Relaxed structures: W3MoS8

Biaxial strain was applied to W3MoS8 in the (0001) plane. Positive strain is tensile. The atoms and the rest of the lattice relaxed, so that the only stress is the imposed one.

W3MoS8 (P-6m2), -0.75% biaxial strain in the (0001) plane, relaxed in PBE+D3(BJ):
{"group": "P-6m2", "cell": {"a": 3.129, "c": 24.318}, "sites": [["Mo", "1e", "2/3", "1/3", 0], ["S", "2h", "1/3", "2/3", 0.0647], ["S", "2h", "1/3", "2/3", 0.4349], ["S", "2i", "2/3", "1/3", 0.1846], ["S", "2i", "2/3", "1/3", 0.3148], ["W", "1f", "2/3", "1/3", 0.5], ["W", "2h", "1/3", "2/3", 0.2497]]}

W3MoS8 (P-6m2), -2.25% biaxial strain in the (0001) plane, relaxed in PBE+D3(BJ):
{"group": "P-6m2", "cell": {"a": 3.082, "c": 24.442}, "sites": [["Mo", "1e", "2/3", "1/3", 0], ["S", "2h", "1/3", "2/3", 0.065], ["S", "2h", "1/3", "2/3", 0.4345], ["S", "2i", "2/3", "1/3", 0.1842], ["S", "2i", "2/3", "1/3", 0.3152], ["W", "1f", "2/3", "1/3", 0.5], ["W", "2h", "1/3", "2/3", 0.2497]]}

W3MoS8 (P-6m2), -2.25% biaxial strain in the (0001) plane, other dimensions held, relaxed in PBE+D3(BJ):
{"group": "P-6m2", "cell": {"a": 3.082, "c": 24.257}, "sites": [["Mo", "1e", "2/3", "1/3", 0], ["S", "2h", "1/3", "2/3", 0.0655], ["S", "2h", "1/3", "2/3", 0.434], ["S", "2i", "2/3", "1/3", 0.1837], ["S", "2i", "2/3", "1/3", 0.3157], ["W", "1f", "2/3", "1/3", 0.5], ["W", "2h", "1/3", "2/3", 0.2497]]}
